Crystal record: V2AgF8 (P21/c)

The starting structure is that of Ag3F8 (P21/c), with the Ag on one of its sites replaced by V.

VASP relaxed the atoms and the lattice in PBE+U, with PBE PAW potentials (F, V_pv, Ag), a 520 eV cutoff, Gaussian smearing of 0.05 eV, U = 3.25 eV on V d and 4×2×5 k-points along the computed cell's own vectors. r2SCAN was run once at that geometry, with no U, from the same starting spins. The spins are collinear and spin–orbit coupling is left out, so no moment has an orbital part. An atom's moment is the part within a sphere round it, so the atoms' moments needn't add up to the cell's. In a test, such moments on V to Ni lay typically 0.2 to 0.4 μB from measured ordered moments. In a test, a search of spin orders like the one below ended with antiparallel spins for three in four known antiferromagnets, and with parallel ones for seven in eight ferromagnets.

Computing times, on virtual CPUs of a shared Intel Xeon server
Method | k-points | Work | Runs | Total CPU time
PBE+U (VASP) | 4×2×5 | 1 cell of 22 atoms, relaxed | 13 | 19 h
r2SCAN (VASP) | 4×2×5 | 1 cell of 22 atoms, fixed geometry | 1 | 3.3 h
A total includes any relaxation, mostly from another method's geometry, and further runs for band edges, spin states, other properties or references, whose cells and meshes can differ.

A machine-learned potential finds that the relaxed structure, once disturbed, distorts and gains about 7 meV per atom or more. The atoms moved far, or the cell changed much in shape, as it relaxed. So its bonds may not be those of the starting structure. In a metal, r2SCAN tends to overstate moments. The PBE+U formation energy is against the pure elements, each relaxed by the same method but with no U on V. It includes the fitted corrections of Wang et al. (2021) that the Materials Project uses: −0.462 eV for each F and −1.700 eV for each V. In a test on known compounds, such values lay typically 0.05 eV per atom from measured enthalpies, and over 0.18 in one case of ten. It doesn't show whether the crystal is stable against other compounds.

Net spin moment of the 22-atom cell: PBE+U gives 6.00 μB, r2SCAN gives 6.00 μB
Formation energy: PBE+U gives −2.735 eV/atom
Volume: PBE+U gives 15.75 Å³ per atom

In PBE+U the state given has parallel spins, and no gap or one of under 0.1 eV. Its spins started with sizes of 3 μB on V. The crystal was first relaxed from a start with parallel spins, and two other patterns of signs were then tried at that geometry. The first state is the one given. The nearest other had antiparallel spins that cancel, and lay 37 meV per atom of V above it. An order that wasn't tried may lie lower. The relaxation kept the symmetry of the atoms and their starting spins. Any distortions of under 0.02 Å were then averaged out.

The crystal is monoclinic, P21/c (No. 14), with a = 5.934 Å, b = 12.072 Å, c = 5.368 Å, β = 115.7°. These and the sites are of the conventional cell, and the computed one has 22 atoms.

Element | Site | Position | Spin moment in PBE+U (μB) | Spin moment in r2SCAN (μB)
F | 4e | 0.1444, 0.9150, 0.2260 | −0.03 | −0.02
F | 4e | 0.2792, 0.1930, 0.1829 | 0.00 | 0.01
F | 4e | 0.3292, 0.4208, 0.2653 | −0.06 | −0.05
F | 4e | 0.0815, 0.6962, 0.1460 | −0.01 | 0.00
V | 4e | 0.0974, 0.3180, 0.2621 | 1.65 | 1.56
Ag | 2d | 1/2, 0, 1/2 | −0.24 | −0.17